ScVW4 (F-43m)

This crystal was built from ScTaW4 (F-43m; itself made from ZrW2 by substitution) by replacing Ta by V.

How was it computed?
The geometry is from PBEsol (VASP, 500 eV cutoff) under symmetry constraints. Values from the machine-learned potential SevenNet-l3i5 follow a separate relaxation.

Computing times, on virtual CPUs of a shared server
Method | k-points | One run
PBEsol (VASP) | 9×9×9 | 4 min on 1 CPU
SevenNet-l3i5 | n/a | under 1 s on 1 CPU
One run is the wall time to compute the 6-atom cell from scratch, at fixed geometry with those k-points, plus any analysis of its bands, orbitals and charges, which differs between methods.

The density of states is a broadened average over interpolated bands, and can be 20% or more from the value at the Fermi level itself.

Where are the atoms?
{"space_group": "F-43m (No. 216)", "abc_angstrom": [7.432, 7.432, 7.432], "angles": [90, 90, 90], "sites": [["Sc", "4d", 0.25, 0.25, 0.75], ["V", "4a", 0, 0, 0], ["W", "16e", 0.125, 0.125, 0.375]]}

What does the calculation predict?
Property | PBEsol | SevenNet-l3i5
Formation energy (eV/atom) | 0.202 | 0.121
Volume per atom (Å³) | 17.10 | 17.52
Bulk modulus (GPa) | n/a | 219
Density of states at E_F (states/eV per atom) | 0.42 | n/a

It has no band gap in PBEsol, and the states at the Fermi level are mainly W d and V d.

What is known of its stability?
At 0 K, SevenNet-l3i5 finds no imaginary vibration in a supercell of 48 atoms. In PBEsol it is unstable against its elements.